Crystal record: InGa2Al3P6 (P-4m2)

The starting structure is that of GaAlP2 (P-4m2), with 1/3 of the Ga replaced by In in one ordered arrangement.

Method
Structure relaxed by r2SCAN in the program VASP. Also run on that structure: the hybrid HSE06 (VASP).

Computing times, on virtual CPUs of a shared Intel Xeon server
Method | k-points | One run
r2SCAN (VASP) | 7×7×2 | 3.9 min on 1 CPU
LAK (VASP) | 7×7×2 | 4.5 min on 4 CPUs
sX-LDA (VASP) | 4×4×1 | 8.6 min on 2 CPUs
HSE06 (VASP) | 4×4×1 | 5.5 min on 2 CPUs
One run is the wall time to compute the 12-atom cell from scratch, at fixed geometry with those k-points, plus any analysis of its bands, orbitals and charges, which differs between methods.

The formation energy's elemental references include orthorhombic P. For the thermal conductivity, force constants were fitted to randomly displaced supercells, with k-meshes of their own, for the phonons' Boltzmann equation with three-phonon, four-phonon and isotope scattering. The crystal is perfect, ordered and at its 0 K volume, and conduction and scattering by electrons are left out. With r2SCAN or PBEsol, half of about 90 measured crystals came within a fifth and nine in ten within a factor of 2, not counting the softest and most anharmonic, for which no value is given. Where no program gave Born charges under r2SCAN, PBEsol's were used, which in eleven tests changed a value by up to 4%. A random alloy can conduct several times less than an ordered one, and tens of times less if its masses differ widely. A learned potential lacks long-range dipole forces, and is typically 10 to 25% from DFT.

Properties
Method | Band gap (eV) | Formation energy (eV/atom) | Volume per atom (Å³) | Mean lattice thermal conductivity at 300 K (W/(m K))
r2SCAN | 1.88 | −0.597 | 21.20 | 32.8
HSE06 | 2.27 | n/a | n/a | n/a

In r2SCAN the gap is indirect; the valence edge is mainly P p. The machine-learned potential PET-OMAD-S disagrees on the formation energy, giving −0.442 eV/atom. PBEsol in the program VASP disagrees on the formation energy, giving −0.445 eV/atom.

Stability
At 0 K, r2SCAN finds no imaginary vibration at the zone centre.

Structure
The crystal is tetragonal (P-4m2). Its primitive cell in extended XYZ format, in Å:
12
Lattice="3.9118 0 0 0 3.9118 0 0 0 16.6237" pbc="T T T"
Al 1.956 1.956 0
Al 1.956 1.956 5.397
Al 1.956 1.956 11.227
P 0 1.956 15.28
P 1.956 0 1.344
P 0 1.956 4.051
P 1.956 0 6.725
P 0 1.956 9.899
P 1.956 0 12.573
Ga 0 0 13.926
Ga 0 0 2.697
In 0 0 8.312